Relaxed structures: Sc5Ge3

In Sc5Ge3, one Ge atom in 12 was replaced by Al or Sn. All runs used one cell of 32 atoms, in which the atoms and the lattice relaxed.

Sc5Ge3 (P63/mcm), relaxed in BEEF-vdW (VASP):
{"group": "P6_3/mcm", "cell": {"a": 7.968, "c": 5.896}, "sites": [["Ge", "6g", 0, 0.394, 0.75], ["Sc", "4d", "1/3", "2/3", 0], ["Sc", "6g", 0, 0.2401, 0.25]]}

Sc5Ge3 (P63/mcm), relaxed in r2SCAN+D3(BJ) (our DFT code):
{"group": "P6_3/mcm", "cell": {"a": 7.896, "c": 5.855}, "sites": [["Ge", "6g", 0, 0.3932, 0.75], ["Sc", "4d", "1/3", "2/3", 0], ["Sc", "6g", 0, 0.2409, 0.25]]}

Al substituting for Ge in Sc5Ge3 (P63/mcm), 1 in 12, relaxed in r2SCAN (our DFT code):
{"group": "Amm2", "cell": {"a": 11.833, "b": 13.797, "c": 7.946}, "sites": [["Al", "2b", 0.5, 0, 0.598], ["Ge", "2a", 0, 0, 0.6074], ["Ge", "4c", 0.2561, 0, 0.3962], ["Ge", "4d", 0, 0.1964, 0.1969], ["Ge", "4e", 0.5, 0.1964, 0.1964], ["Ge", "8f", 0.2481, 0.1964, 0.8039], ["Sc", "2a", 0, 0, 0.2408], ["Sc", "2b", 0.5, 0, 0.2341], ["Sc", "4c", 0.2505, 0, 0.761], ["Sc", "4d", 0, 0.1209, 0.8796], ["Sc", "4e", 0.5, 0.1207, 0.8789], ["Sc", "8f", 0.1245, 0.1653, 0.5003], ["Sc", "8f", 0.2486, 0.1204, 0.1217], ["Sc", "8f", 0.3746, 0.1699, 0.4995]]}

Al substituting for Ge in Sc5Ge3 (P63/mcm), 1 in 12, relaxed in PBEsol (our DFT code):
{"group": "Amm2", "cell": {"a": 11.668, "b": 13.695, "c": 7.889}, "sites": [["Al", "2b", 0.5, 0, 0.5971], ["Ge", "2a", 0, 0, 0.6064], ["Ge", "4c", 0.2561, 0, 0.3972], ["Ge", "4d", 0, 0.1971, 0.1974], ["Ge", "4e", 0.5, 0.1969, 0.1975], ["Ge", "8f", 0.248, 0.1969, 0.8032], ["Sc", "2a", 0, 0, 0.2404], ["Sc", "2b", 0.5, 0, 0.2334], ["Sc", "4c", 0.2494, 0, 0.7613], ["Sc", "4d", 0, 0.1206, 0.8799], ["Sc", "4e", 0.5, 0.1206, 0.8799], ["Sc", "8f", 0.1246, 0.1653, 0.5001], ["Sc", "8f", 0.2486, 0.1202, 0.1214], ["Sc", "8f", 0.3744, 0.1703, 0.4995]]}

Al substituting for Ge in Sc5Ge3 (P63/mcm), 1 in 12, relaxed in BEEF-vdW (VASP):
{"group": "Amm2", "cell": {"a": 11.818, "b": 13.848, "c": 7.978}, "sites": [["Al", "2b", 0.5, 0, 0.5977], ["Ge", "2a", 0, 0, 0.6064], ["Ge", "4c", 0.256, 0, 0.3969], ["Ge", "4d", 0, 0.1969, 0.1973], ["Ge", "4e", 0.5, 0.1968, 0.1971], ["Ge", "8f", 0.2485, 0.1968, 0.8033], ["Sc", "2a", 0, 0, 0.2397], ["Sc", "2b", 0.5, 0, 0.2338], ["Sc", "4c", 0.2504, 0, 0.7617], ["Sc", "4d", 0, 0.1203, 0.8802], ["Sc", "4e", 0.5, 0.12, 0.8796], ["Sc", "8f", 0.1247, 0.1654, 0.5001], ["Sc", "8f", 0.2488, 0.1199, 0.1211], ["Sc", "8f", 0.3747, 0.1697, 0.4997]]}

Al substituting for Ge in Sc5Ge3 (P63/mcm), 1 in 12, relaxed in r2SCAN+D3(BJ) (our DFT code):
{"group": "Amm2", "cell": {"a": 11.737, "b": 13.729, "c": 7.906}, "sites": [["Al", "2b", 0.5, 0, 0.5976], ["Ge", "2a", 0, 0, 0.6072], ["Ge", "4c", 0.2563, 0, 0.3965], ["Ge", "4d", 0, 0.1965, 0.197], ["Ge", "4e", 0.5, 0.1964, 0.1965], ["Ge", "8f", 0.2481, 0.1964, 0.8038], ["Sc", "2a", 0, 0, 0.2406], ["Sc", "2b", 0.5, 0, 0.2338], ["Sc", "4c", 0.2503, 0, 0.7613], ["Sc", "4d", 0, 0.1207, 0.8798], ["Sc", "4e", 0.5, 0.1205, 0.879], ["Sc", "8f", 0.1246, 0.1653, 0.5002], ["Sc", "8f", 0.2486, 0.1203, 0.1216], ["Sc", "8f", 0.3746, 0.17, 0.4995]]}

Al substituting for Ge in Sc5Ge3 (P63/mcm), 1 in 12, relaxed in HSE06 (our DFT code):
{"group": "Amm2", "cell": {"a": 11.826, "b": 13.786, "c": 7.943}, "sites": [["Al", "2b", 0.5, 0, 0.5982], ["Ge", "2a", 0, 0, 0.6068], ["Ge", "4c", 0.2547, 0, 0.3965], ["Ge", "4d", 0, 0.1967, 0.1973], ["Ge", "4e", 0.5, 0.1968, 0.1966], ["Ge", "8f", 0.2482, 0.1969, 0.8035], ["Sc", "2a", 0, 0, 0.2403], ["Sc", "2b", 0.5, 0, 0.2342], ["Sc", "4c", 0.2502, 0, 0.7618], ["Sc", "4d", 0, 0.1204, 0.8801], ["Sc", "4e", 0.5, 0.12, 0.8793], ["Sc", "8f", 0.1243, 0.1655, 0.5004], ["Sc", "8f", 0.2485, 0.12, 0.1212], ["Sc", "8f", 0.3746, 0.1694, 0.4993]]}

Sn substituting for Ge in Sc5Ge3 (P63/mcm), 1 in 12, relaxed in r2SCAN (our DFT code):
{"group": "Amm2", "cell": {"a": 11.84, "b": 13.83, "c": 7.971}, "sites": [["Ge", "2a", 0, 0, 0.608], ["Ge", "4c", 0.2519, 0, 0.3934], ["Ge", "4d", 0, 0.1962, 0.1962], ["Ge", "4e", 0.5, 0.1968, 0.1983], ["Ge", "8f", 0.2477, 0.1959, 0.8033], ["Sc", "2a", 0, 0, 0.2408], ["Sc", "2b", 0.5, 0, 0.2328], ["Sc", "4c", 0.2476, 0, 0.76], ["Sc", "4d", 0, 0.1212, 0.8792], ["Sc", "4e", 0.5, 0.1237, 0.8853], ["Sc", "8f", 0.1243, 0.1654, 0.5001], ["Sc", "8f", 0.248, 0.1206, 0.1214], ["Sc", "8f", 0.3728, 0.1722, 0.4975], ["Sn", "2b", 0.5, 0, 0.604]]}

Sn substituting for Ge in Sc5Ge3 (P63/mcm), 1 in 12, relaxed in PBEsol (our DFT code):
{"group": "Amm2", "cell": {"a": 11.673, "b": 13.725, "c": 7.913}, "sites": [["Ge", "2a", 0, 0, 0.6068], ["Ge", "4c", 0.2523, 0, 0.3947], ["Ge", "4d", 0, 0.1969, 0.1967], ["Ge", "4e", 0.5, 0.1973, 0.1992], ["Ge", "8f", 0.2475, 0.1964, 0.8026], ["Sc", "2a", 0, 0, 0.2402], ["Sc", "2b", 0.5, 0, 0.2323], ["Sc", "4c", 0.2474, 0, 0.7606], ["Sc", "4d", 0, 0.1208, 0.8794], ["Sc", "4e", 0.5, 0.1234, 0.8858], ["Sc", "8f", 0.1243, 0.1652, 0.4999], ["Sc", "8f", 0.2482, 0.1203, 0.1211], ["Sc", "8f", 0.3728, 0.1724, 0.4977], ["Sn", "2b", 0.5, 0, 0.603]]}

Sn substituting for Ge in Sc5Ge3 (P63/mcm), 1 in 12, relaxed in BEEF-vdW (VASP):
{"group": "Amm2", "cell": {"a": 11.825, "b": 13.887, "c": 8.006}, "sites": [["Ge", "2a", 0, 0, 0.607], ["Ge", "4c", 0.2519, 0, 0.3944], ["Ge", "4d", 0, 0.1967, 0.1966], ["Ge", "4e", 0.5, 0.1973, 0.199], ["Ge", "8f", 0.2478, 0.1963, 0.8027], ["Sc", "2a", 0, 0, 0.2397], ["Sc", "2b", 0.5, 0, 0.2314], ["Sc", "4c", 0.2474, 0, 0.7612], ["Sc", "4d", 0, 0.1205, 0.8797], ["Sc", "4e", 0.5, 0.1232, 0.8863], ["Sc", "8f", 0.1243, 0.1654, 0.5], ["Sc", "8f", 0.2482, 0.12, 0.1209], ["Sc", "8f", 0.3728, 0.1724, 0.4975], ["Sn", "2b", 0.5, 0, 0.603]]}

Sn substituting for Ge in Sc5Ge3 (P63/mcm), 1 in 12, relaxed in r2SCAN+D3(BJ) (our DFT code):
{"group": "Amm2", "cell": {"a": 11.744, "b": 13.76, "c": 7.931}, "sites": [["Ge", "2a", 0, 0, 0.6078], ["Ge", "4c", 0.252, 0, 0.3936], ["Ge", "4d", 0, 0.1963, 0.1962], ["Ge", "4e", 0.5, 0.1969, 0.1984], ["Ge", "8f", 0.2476, 0.196, 0.8032], ["Sc", "2a", 0, 0, 0.2405], ["Sc", "2b", 0.5, 0, 0.2325], ["Sc", "4c", 0.2476, 0, 0.7604], ["Sc", "4d", 0, 0.121, 0.8793], ["Sc", "4e", 0.5, 0.1235, 0.8854], ["Sc", "8f", 0.1243, 0.1654, 0.5], ["Sc", "8f", 0.248, 0.1204, 0.1213], ["Sc", "8f", 0.3728, 0.1722, 0.4976], ["Sn", "2b", 0.5, 0, 0.6038]]}

Sn substituting for Ge in Sc5Ge3 (P63/mcm), 1 in 12, relaxed in HSE06 (our DFT code):
{"group": "Amm2", "cell": {"a": 11.827, "b": 13.818, "c": 7.968}, "sites": [["Ge", "2a", 0, 0, 0.6073], ["Ge", "4c", 0.2516, 0, 0.3939], ["Ge", "4d", 0, 0.1966, 0.1966], ["Ge", "4e", 0.5, 0.1972, 0.1985], ["Ge", "8f", 0.2478, 0.1964, 0.803], ["Sc", "2a", 0, 0, 0.2401], ["Sc", "2b", 0.5, 0, 0.2327], ["Sc", "4c", 0.2477, 0, 0.7607], ["Sc", "4d", 0, 0.1207, 0.8796], ["Sc", "4e", 0.5, 0.1231, 0.8858], ["Sc", "8f", 0.1243, 0.1653, 0.5002], ["Sc", "8f", 0.248, 0.1202, 0.1209], ["Sc", "8f", 0.3729, 0.172, 0.4975], ["Sn", "2b", 0.5, 0, 0.6036]]}
